Tetragonal Hf2Zr3In from first principles

Hf2Zr3In was built from Hf2Zr3Zn (P4/mmm) by replacing Zn by In.

Method
Our DFT code relaxed the cell in r2SCAN, with our DFT code's soft PAW datasets, plane waves to 500 eV, Gaussian smearing of 0.1 eV. A copy was also relaxed with PBEsol (our DFT code).

Computing times, on virtual CPUs of a shared AMD EPYC server
Method | k-points | One run
r2SCAN (our DFT code) | 12×12×3 | 69 s on 1 CPU
PBEsol (our DFT code) | 12×12×3 | 32 s on 1 CPU
rSCAN (VASP) | 12×12×3 | not given
MS-B86bl (VASP) | 12×12×3 | not given
HSE06 (our DFT code) | 10×10×3 | 82 s on 6 CPUs
HSE12s+SOC (our DFT code) | 10×10×3 | 2.2 min on 16 CPUs
One run is the wall time to compute the 6-atom cell from scratch, at fixed geometry with those k-points, plus any analysis of its bands, orbitals and charges, which differs between methods.

The plasma energy is the unscreened one, from the bands' slopes on the Fermi surface, which was sampled on a fine grid of its own, and not on the k-mesh. It is not the plasmon's energy, which is shifted by transitions between bands. Among metals that have been measured, Drude fits to optical data mostly come within 10% of such values for simple and noble metals. They are up to about 40% lower for transition metals and their compounds, and lower still for strongly correlated ones. The mean over directions is a root mean square. Spin-orbit coupling can matter with Hf: in tests on metals with 5d elements, it lowered the plasma energy by 5% typically and 17% at most. The resistivity is only the part that phonons cause in a perfect, ordered crystal, by the Boltzmann equation with harmonic phonons and no thermal expansion. In tests, half of 74 compounds measured 1.1 to 2 times r2SCAN's value, or 1.2 to 2.1 times PBEsol's, in part from their defects. A quarter measured more, carbides often several times as much, and a few about a third less than was computed. Spin-orbit coupling is left out, and can matter with Hf: in tests with Ta, W, Re, Ir and Pt, leaving it out put the resistivity 4 to 36% low. With a mean free path under about 3 nm a real metal's resistivity begins to saturate. That is left out, and may be why PBEsol puts titanium's and vanadium's about 25% high. Vanadium's is 60% high in r2SCAN, which makes its coupling too strong. The mean over directions is the inverse of the mean conductivity, and is near a polycrystal's value.

Structure
The crystal is tetragonal (P4/mmm). Its primitive cell in JSON:
{"lattice_angstrom": [[3.1655, 0.0, 0.0], [0.0, 3.1655, 0.0], [0.0, 0.0, 13.6382]], "species": ["In", "Zr", "Zr", "Zr", "Hf", "Hf"], "fractional": [[0.0, 0.0, 0.5], [0.5, 0.5, 0.0], [0.5, 0.5, 0.3314], [0.5, 0.5, 0.6686], [0.0, 0.0, 0.1677], [0.0, 0.0, 0.8323]]}

Stability
At 0 K, r2SCAN finds no imaginary vibration in a supercell of 192 atoms.

Properties
Property | Method and value
Formation energy (eV/atom) | r2SCAN gives −0.119, PBEsol gives −0.111
Volume per atom (Å³) | r2SCAN gives 22.78, PBEsol gives 21.86
Resistivity from phonons at 300 K (mean over directions), in μΩ cm | r2SCAN gives 57.8, PBEsol gives 55.9
Drude plasma energy (mean over directions), in eV | r2SCAN gives 4.15, PBEsol gives 4.28

It has no band gap in r2SCAN, and the states at the Fermi level are mainly Zr d and Hf d. It has none in HSE06 or HSE12s+SOC either.